Relaxed structures: TiCl3

A uniaxial stress strained a sheet of TiCl3 along a shortest lattice vector. Positive strain is tensile. The atoms and the rest of the lattice relaxed, so that the only stress is the imposed one.

A sheet of TiCl3, spin-polarized, relaxed in PBEsol (VASP):
8
Lattice="5.9161 0 0 -2.9581 5.1235 0 0 0 15.8069" pbc="T T F"
Cl 2.031 0 6.503
Cl -1.015 1.759 6.503
Cl 1.943 3.365 6.503
Ti 2.958 1.708 7.903
Ti 0 3.416 7.903
Cl 3.885 0 9.303
Cl 1.015 1.759 9.303
Cl -1.943 3.365 9.303

A sheet of TiCl3, +1% uniaxial strain along a shortest lattice vector, spin-polarized, relaxed in PBEsol (VASP) (doubtful):
8
Lattice="5.9754 0 0 -2.9877 5.0367 0 0 0 15.8069" pbc="T T F"
Cl 2.055 0 6.336
Cl 4.898 1.752 6.577
Cl 1.91 3.284 6.577
Ti 2.988 1.446 7.903
Ti 0 3.591 7.903
Cl 1.078 1.752 9.23
Cl -1.91 3.284 9.23
Cl 3.921 0 9.471

A sheet of TiCl3, +2% uniaxial strain along a shortest lattice vector, spin-polarized, relaxed in PBEsol (VASP) (doubtful):
8
Lattice="6.0345 0 0 -3.0173 5.0219 0 0 0 15.8069" pbc="T T F"
Cl 2.092 0 6.331
Cl 4.938 1.744 6.582
Cl 1.921 3.278 6.582
Ti 3.017 1.447 7.903
Ti 0 3.574 7.903
Cl 1.097 1.744 9.225
Cl -1.921 3.278 9.225
Cl 3.943 0 9.476

A sheet of TiCl3, +4% uniaxial strain along a shortest lattice vector, spin-polarized, relaxed in r2SCAN (VASP):
8
Lattice="6.4093 0 0 -3.2046 5.3051 0 0 0 15.8069" pbc="T T F"
Cl 2.368 0 6.511
Cl 5.246 1.888 6.537
Cl 2.042 3.417 6.537
Ti 3.205 1.811 7.903
Ti 0 3.494 7.903
Cl 4.041 0 9.295
Cl 1.163 1.888 9.27
Cl -2.042 3.417 9.27

A sheet of TiCl3, +4% uniaxial strain along a shortest lattice vector, spin-polarized, relaxed in PBEsol (VASP):
8
Lattice="6.1528 0 0 -3.0764 5.0577 0 0 0 15.8069" pbc="T T F"
Cl 2.161 0 6.436
Cl 5.061 1.732 6.552
Cl 1.984 3.326 6.552
Ti 3.076 1.626 7.903
Ti 0 3.431 7.903
Cl 1.092 1.732 9.255
Cl -1.984 3.326 9.255
Cl 3.992 0 9.371

A sheet of TiCl3, +4% uniaxial strain along a shortest lattice vector, other dimensions held, spin-polarized, relaxed in r2SCAN (VASP):
8
Lattice="6.4093 0 0 -3.2046 5.3371 0 0 0 15.8069" pbc="T T F"
Cl 2.37 0 6.515
Cl 5.247 1.91 6.537
Cl 2.042 3.428 6.537
Ti 3.205 1.818 7.903
Ti 0 3.519 7.903
Cl 4.039 0 9.292
Cl 1.163 1.91 9.27
Cl -2.042 3.428 9.27

A sheet of TiCl3, +4% uniaxial strain along a shortest lattice vector, other dimensions held, spin-polarized, relaxed in PBEsol (VASP):
8
Lattice="6.1528 0 0 -3.0764 5.1236 0 0 0 15.8069" pbc="T T F"
Cl 5.055 1.772 6.489
Cl 1.979 3.352 6.489
Cl 2.168 0 6.574
Ti 3.076 1.811 7.903
Ti 0 3.313 7.903
Cl 3.985 0 9.233
Cl 1.098 1.772 9.317
Cl -1.979 3.352 9.317
